Orthorhombic Pt4GeSi3 from first principles

The starting structure is that of PtSi (Pnma), with 1/4 of the Si replaced by Ge in one ordered arrangement.

How was it computed?
Structure relaxed by r2SCAN in the program VASP. Relaxed separately: the machine-learned potential PET-OMAD-S and AM05 (VASP).

Computing times, on virtual CPUs of a shared server
Method | k-points | One run
r2SCAN (VASP) | 5×5×5 | not given
r2SCAN (GPAW) | 5×5×5 | 18 min on 8 CPUs
AM05 (VASP) | 5×5×5 | not given
TPSS (VASP) | 5×5×5 | not given
PET-OMAD-S | n/a | under 1 s on 1 CPU
One run is the wall time to compute the 16-atom cell from scratch, at fixed geometry with those k-points, plus any analysis of its bands, orbitals and charges, which differs between methods.

The density of states is a broadened average over interpolated bands, and can be 20% or more from the value at the Fermi level itself.

Where are the atoms?
{"space_group": "Cmc21 (No. 36)", "abc_angstrom": [7.275, 12.017, 5.653], "angles": [90, 90, 90], "sites": [["Si", "8b", 0.2511, 0.1661, 0.3191], ["Si", "4a", 0, 0.4165, 0.1818], ["Ge", "4a", 0, 0.0813, 0.681], ["Pt", "8b", 0.2604, 0.0303, 0.0052], ["Pt", "4a", 0, 0.2273, 0.9971], ["Pt", "4a", 0, 0.2776, 0.4915]]}

What does the calculation predict?
Property | r2SCAN | PET-OMAD-S | AM05
Formation energy (eV/atom) | −0.636 | −0.678 | −0.691
Volume per atom (Å³) | 15.44 | 15.19 | 15.13
Bulk modulus (GPa) | n/a | 180 | n/a
Density of states within 0.4 eV of E_F (states/eV per atom) | 0.24 | n/a | 0.25

It has no band gap in r2SCAN.

What is known of its stability?
At 0 K, PET-OMAD-S finds no imaginary vibration at the zone centre.